Relaxed structures: Ga2AsSb

In Ga2AsSb, one As atom in 8 was replaced by S, Ge or Se. All runs used one cell of 32 atoms, in which the atoms and the lattice relaxed.

Ga2AsSb (I-42d), relaxed in r2SCAN (VASP):
{"group": "I-42d", "cell": {"a": 5.914, "c": 11.744}, "sites": [["As", "4b", 0, 0, 0.5], ["Ga", "8d", 0.2253, 0.25, 0.625], ["Sb", "4a", 0, 0, 0]]}

Ge substituting for As in Ga2AsSb (I-42d), 1 in 8, relaxed in r2SCAN (VASP):
{"group": "I-4", "cell": {"a": 8.334, "c": 23.657}, "sites": [["As", "2a", 0, 0, 0], ["As", "2b", 0, 0, 0.5], ["As", "2c", 0, 0.5, 0.25], ["As", "8g", 0.248, 0.2508, 0.1247], ["Ga", "8g", 0.0118, 0.2397, 0.0617], ["Ga", "8g", 0.0121, 0.7386, 0.3121], ["Ga", "8g", 0.0121, 0.2362, 0.5633], ["Ga", "8g", 0.014, 0.7331, 0.8125], ["Ge", "2d", 0, 0.5, 0.75], ["Sb", "4e", 0, 0, 0.2489], ["Sb", "4f", 0, 0.5, 0.5016], ["Sb", "8g", 0.2484, 0.7506, 0.1252]]}

Ge substituting for As in Ga2AsSb (I-42d), 1 in 8, relaxed in PBEsol (GPAW):
{"group": "I-4", "cell": {"a": 8.334, "c": 23.646}, "sites": [["As", "2a", 0, 0, 0], ["As", "2b", 0, 0, 0.5], ["As", "2c", 0, 0.5, 0.25], ["As", "8g", 0.2479, 0.2509, 0.1247], ["Ga", "8g", 0.011, 0.2408, 0.0616], ["Ga", "8g", 0.0113, 0.2368, 0.5634], ["Ga", "8g", 0.0114, 0.7396, 0.312], ["Ga", "8g", 0.0132, 0.7337, 0.8125], ["Ge", "2d", 0, 0.5, 0.75], ["Sb", "4e", 0, 0, 0.2488], ["Sb", "4f", 0, 0.5, 0.5018], ["Sb", "8g", 0.2482, 0.7505, 0.1253]]}

Se substituting for As in Ga2AsSb (I-42d), 1 in 8, relaxed in r2SCAN (VASP):
{"group": "I-4", "cell": {"a": 8.406, "c": 23.602}, "sites": [["As", "2a", 0, 0, 0], ["As", "2b", 0, 0, 0.5], ["As", "2c", 0, 0.5, 0.25], ["As", "8g", 0.2487, 0.7504, 0.3754], ["Ga", "8g", 0.0113, 0.7471, 0.8152], ["Ga", "8g", 0.0125, 0.2373, 0.0622], ["Ga", "8g", 0.0125, 0.7359, 0.3126], ["Ga", "8g", 0.0128, 0.2382, 0.5619], ["Sb", "4e", 0, 0, 0.2514], ["Sb", "4f", 0, 0.5, 0.0002], ["Sb", "8g", 0.2477, 0.2493, 0.3758], ["Se", "2d", 0, 0.5, 0.75]]}

Se substituting for As in Ga2AsSb (I-42d), 1 in 8, relaxed in PBEsol (GPAW):
{"group": "I-4", "cell": {"a": 8.405, "c": 23.559}, "sites": [["As", "2a", 0, 0, 0], ["As", "2b", 0, 0, 0.5], ["As", "2c", 0, 0.5, 0.25], ["As", "8g", 0.2489, 0.7509, 0.3753], ["Ga", "8g", 0.0103, 0.7471, 0.8149], ["Ga", "8g", 0.0116, 0.7366, 0.3127], ["Ga", "8g", 0.0118, 0.2374, 0.0625], ["Ga", "8g", 0.0121, 0.2393, 0.5617], ["Sb", "4e", 0, 0, 0.2515], ["Sb", "4f", 0, 0.5, 0.0007], ["Sb", "8g", 0.2479, 0.2489, 0.3758], ["Se", "2d", 0, 0.5, 0.75]]}
